Relaxed structures: Hg4ZnTe5

Biaxial strain was applied to Hg4ZnTe5 in the (110) plane. Positive strain is tensile. Indices refer to the conventional cell of the ordered crystal (I-4m2). On the cubic axes of the simpler crystal in which Zn and Hg aren't told apart, (110) is of the type {100}. The atoms and the rest of the lattice relaxed, so that the only stress is the imposed one.

Hg4ZnTe5 (I-4m2), +0.75% biaxial strain in the (110) plane, relaxed in PBE (Quantum ESPRESSO):
{"group": "F222", "cell": {"a": 6.505, "b": 6.619, "c": 33.089}, "sites": [["Hg", "8g", 0, 0, 0.0954], ["Hg", "8g", 0, 0, 0.3016], ["Te", "4c", 0.25, 0.25, 0.25], ["Te", "8h", 0.25, 0.25, 0.0435], ["Te", "8h", 0.25, 0.25, 0.6469], ["Zn", "4b", 0, 0, 0.5]]}

Hg4ZnTe5 (I-4m2), +1.5% biaxial strain in the (110) plane, relaxed in PBE (Quantum ESPRESSO):
{"group": "F222", "cell": {"a": 6.442, "b": 6.669, "c": 33.335}, "sites": [["Hg", "8g", 0, 0, 0.0954], ["Hg", "8g", 0, 0, 0.3015], ["Te", "4c", 0.25, 0.25, 0.25], ["Te", "8h", 0.25, 0.25, 0.0435], ["Te", "8h", 0.25, 0.25, 0.6469], ["Zn", "4b", 0, 0, 0.5]]}

Hg4ZnTe5 (I-4m2), +2.25% biaxial strain in the (110) plane, relaxed in PBE (Quantum ESPRESSO):
{"group": "F222", "cell": {"a": 6.377, "b": 6.718, "c": 33.581}, "sites": [["Hg", "8g", 0, 0, 0.0954], ["Hg", "8g", 0, 0, 0.3016], ["Te", "4c", 0.25, 0.25, 0.25], ["Te", "8h", 0.25, 0.25, 0.0435], ["Te", "8h", 0.25, 0.25, 0.6469], ["Zn", "4b", 0, 0, 0.5]]}

Hg4ZnTe5 (I-4m2), +2.25% biaxial strain in the (110) plane, other dimensions held, relaxed in PBE (Quantum ESPRESSO):
{"group": "F222", "cell": {"a": 6.57, "b": 6.718, "c": 33.581}, "sites": [["Hg", "8g", 0, 0, 0.0955], ["Hg", "8g", 0, 0, 0.3015], ["Te", "4c", 0.25, 0.25, 0.25], ["Te", "8h", 0.25, 0.25, 0.0436], ["Te", "8h", 0.25, 0.25, 0.6469], ["Zn", "4b", 0, 0, 0.5]]}
